PbAs2S2Te2 (R3m)

PbAs2S2Te2 was modelled from SnSb2S2Te2 (R3m; itself made from GeSb2Te4 by substitution) by replacing Sn by Pb, then replacing Sb by As.

VASP relaxed the cell in rev-vdW-DF2, with PBE PAW potentials (S, As, Te, Pb_d), a 450 eV cutoff, Gaussian smearing of 0.1 eV.

Computing times, on virtual CPUs of a shared server
Method | k-points | One run
rev-vdW-DF2 (VASP) | 11×11×11 | 6 min on 8 CPUs
r2SCAN+rVV10 (VASP) | 11×11×11 | 12 min on 6 CPUs
One run is the wall time to compute the 7-atom cell from scratch, at fixed geometry with those k-points, plus any analysis of its bands, orbitals and charges, which differs between methods.

A machine-learned potential finds that this structure, once disturbed, distorts and gains at least 32 meV per atom. The formation energy's elemental references include the S8 molecule.

The crystal is trigonal, R3m (No. 160, hexagonal axes), with a = 4.026 Å, c = 37.318 Å. Its sites are S 3a (0, 0, 0.5551), 3a (0, 0, 0.7220); Pb 3a (0, 0, 0.0033); As 3a (0, 0, 0.8569), 3a (0, 0, 0.1448); Te 3a (0, 0, 0.4353), 3a (0, 0, 0.2826).

Property | rev-vdW-DF2
Formation energy (eV/atom) | −0.031
Volume per atom (Å³) | 24.94

At 0 K, local-orbital LDA in the program SIESTA finds it unstable, with imaginary vibration at the zone centre (down to 37i cm⁻¹).